Relaxed structures: La4AgZn2Al

Films of La4AgZn2Al with (10-10) faces were cut to different thicknesses. Each has the bulk's composition, and bare surfaces. Indices refer to the conventional cell of the ordered crystal (R-3m). On the cubic axes of the simpler crystal in which Al and Ag aren't told apart, (10-10) is of the type {211}. The in-plane lattice was held at the bulk's, and all atoms relaxed.

The (10-10) surface of La4AgZn2Al (R-3m), 4.6 Å film, relaxed in r2SCAN:
24
Lattice="5.3515 0 0 0 26.2844 0 0 0 16.0381" pbc="T T F"
La 2.676 18.277 6.335
La 2.676 5.167 6.412
La 2.676 11.922 6.408
La 2.676 24.7 6.462
Al 2.676 21.61 6.827
Zn 2.676 2.136 6.957
Ag 2.676 8.742 7.026
Zn 2.676 15.25 7.076
Zn 0 10.85 7.802
La 0 1.141 7.93
La 0 14.21 7.861
Al 0 4.381 8.019
Ag 0 17.523 8.019
La 0 7.621 8.108
La 0 20.836 8.177
Zn 0 24.196 8.237
Ag 2.676 0.02 9.012
Zn 2.676 19.796 8.962
Zn 2.676 6.625 9.081
Al 2.676 13.436 9.211
La 2.676 3.595 9.626
La 2.676 10.346 9.576
La 2.676 23.124 9.63
La 2.676 16.769 9.703

The (10-10) surface of La4AgZn2Al (R-3m), 4.6 Å film, relaxed in PBEsol:
24
Lattice="5.2621 0 0 0 25.8414 0 0 0 16.0381" pbc="T T F"
La 2.631 5.128 6.418
La 2.631 11.694 6.404
La 2.631 18.026 6.375
La 2.631 24.39 6.479
Zn 2.631 2.124 6.948
Al 2.631 21.314 6.852
Ag 2.631 8.58 6.987
Zn 2.631 15.009 7.039
Zn 0 10.685 7.839
La 0 13.95 7.844
La 0 1.113 7.963
Al 0 4.307 8.019
Ag 0 17.228 8.019
La 0 7.501 8.075
La 0 20.505 8.194
Zn 0 23.77 8.199
Zn 2.631 19.446 8.999
Ag 2.631 0.034 9.052
Zn 2.631 6.49 9.09
Al 2.631 13.141 9.186
La 2.631 3.486 9.62
La 2.631 10.065 9.559
La 2.631 22.761 9.634
La 2.631 16.429 9.663

The (10-10) surface of La4AgZn2Al (R-3m), 6.1 Å film, relaxed in r2SCAN:
32
Lattice="5.3515 0 0 0 26.2844 0 0 0 17.5571" pbc="T T F"
La 2.676 5.149 6.741
La 2.676 11.826 6.776
La 2.676 24.929 6.757
La 2.676 18.531 6.92
Ag 2.676 8.626 7.02
Zn 2.676 15.298 7.132
Al 2.676 21.877 7.2
Zn 2.676 2.163 7.259
La 0 14.018 7.566
La 0 20.453 7.607
La 0 0.771 7.761
La 0 7.398 7.89
Al 0 3.994 8.035
Zn 0 10.663 7.972
Ag 0 17.13 7.994
Zn 0 23.628 7.97
Al 2.676 13.529 9.522
Ag 2.676 0.393 9.563
Zn 2.676 6.86 9.585
Zn 2.676 20.179 9.587
La 2.676 10.125 9.667
La 2.676 16.752 9.796
La 2.676 3.505 9.991
La 2.676 23.354 9.95
Zn 0 15.36 10.298
Zn 0 2.225 10.425
Al 0 21.93 10.357
Ag 0 8.897 10.537
La 0 25.276 10.637
La 0 5.697 10.781
La 0 12.373 10.817
La 0 18.878 10.8

The (10-10) surface of La4AgZn2Al (R-3m), 6.1 Å film, relaxed in PBEsol:
32
Lattice="5.2621 0 0 0 25.8414 0 0 0 17.5571" pbc="T T F"
La 2.631 5.111 6.788
La 2.631 24.602 6.849
La 2.631 11.688 6.898
La 2.631 18.225 6.99
Ag 2.631 8.559 7.185
Zn 2.631 15.028 7.159
Zn 2.631 2.14 7.343
Al 2.631 21.548 7.288
La 0 13.632 7.565
La 0 20.005 7.596
La 0 7.169 7.799
La 0 0.645 7.856
Ag 0 16.719 7.906
Al 0 3.833 7.983
Zn 0 10.367 8.001
Zn 0 23.17 7.953
Zn 2.631 6.86 9.556
Al 2.631 13.395 9.574
Zn 2.631 19.899 9.604
Ag 2.631 0.508 9.652
La 2.631 16.582 9.701
La 2.631 10.059 9.758
La 2.631 3.595 9.992
La 2.631 23.063 9.961
Zn 0 15.088 10.214
Al 0 21.521 10.269
Zn 0 2.2 10.399
Ag 0 8.668 10.373
La 0 24.844 10.567
La 0 5.54 10.659
La 0 18.467 10.709
La 0 12.117 10.769

The (10-10) surface of La4AgZn2Al (R-3m), 7.6 Å film, relaxed in r2SCAN:
40
Lattice="5.3515 0 0 0 26.2844 0 0 0 19.0762" pbc="T T F"
La 2.676 5.352 6.437
Zn 2.676 2.186 6.555
Ag 2.676 8.689 6.552
La 2.676 11.966 6.585
La 2.676 18.439 6.646
La 2.676 24.884 6.594
Zn 2.676 15.209 6.81
Al 2.676 21.695 6.795
Al 0 4.317 7.699
La 0 1.094 7.898
La 0 7.599 7.88
Zn 0 11.04 7.969
La 0 14.261 7.955
Zn 0 24.154 8.056
Ag 0 17.598 8.207
La 0 20.914 8.189
La 2.676 3.222 9.392
La 2.676 9.816 9.394
Ag 2.676 0 9.538
Zn 2.676 6.471 9.523
Al 2.676 13.142 9.538
Zn 2.676 19.813 9.553
La 2.676 16.468 9.682
La 2.676 23.062 9.684
La 0 5.37 10.888
Ag 0 8.687 10.869
Zn 0 2.131 11.02
La 0 12.023 11.121
Zn 0 15.244 11.107
La 0 18.686 11.196
La 0 25.19 11.178
Al 0 21.968 11.377
Al 2.676 4.59 12.281
Zn 2.676 11.076 12.266
La 2.676 7.846 12.43
La 2.676 1.401 12.482
La 2.676 14.319 12.491
Ag 2.676 17.595 12.524
Zn 2.676 24.098 12.522
La 2.676 20.932 12.639

The (10-10) surface of La4AgZn2Al (R-3m), 7.6 Å film, relaxed in PBEsol:
40
Lattice="5.2621 0 0 0 25.8414 0 0 0 19.0762" pbc="T T F"
La 2.631 5.288 6.47
La 2.631 11.735 6.635
La 2.631 24.607 6.604
Zn 2.631 2.186 6.654
Ag 2.631 8.526 6.672
La 2.631 18.214 6.696
Al 2.631 21.459 6.743
Zn 2.631 14.976 6.773
Al 0 4.272 7.813
La 0 13.987 7.95
La 0 1.08 7.992
La 0 7.493 7.996
Zn 0 23.681 7.961
Zn 0 10.847 8.058
Ag 0 17.221 8.102
La 0 20.523 8.121
Ag 2.631 0 9.538
La 2.631 3.172 9.462
Zn 2.631 6.337 9.477
La 2.631 9.651 9.473
Al 2.631 12.921 9.538
La 2.631 16.191 9.603
Zn 2.631 19.504 9.599
La 2.631 22.67 9.614
La 0 5.318 10.955
Ag 0 8.621 10.974
Zn 0 14.995 11.019
Zn 0 2.161 11.115
La 0 11.855 11.126
La 0 18.348 11.081
La 0 24.761 11.084
Al 0 21.57 11.263
Al 2.631 4.382 12.333
Zn 2.631 10.865 12.303
La 2.631 7.627 12.381
La 2.631 14.106 12.441
Ag 2.631 17.315 12.404
Zn 2.631 23.655 12.422
La 2.631 1.234 12.472
La 2.631 20.554 12.606
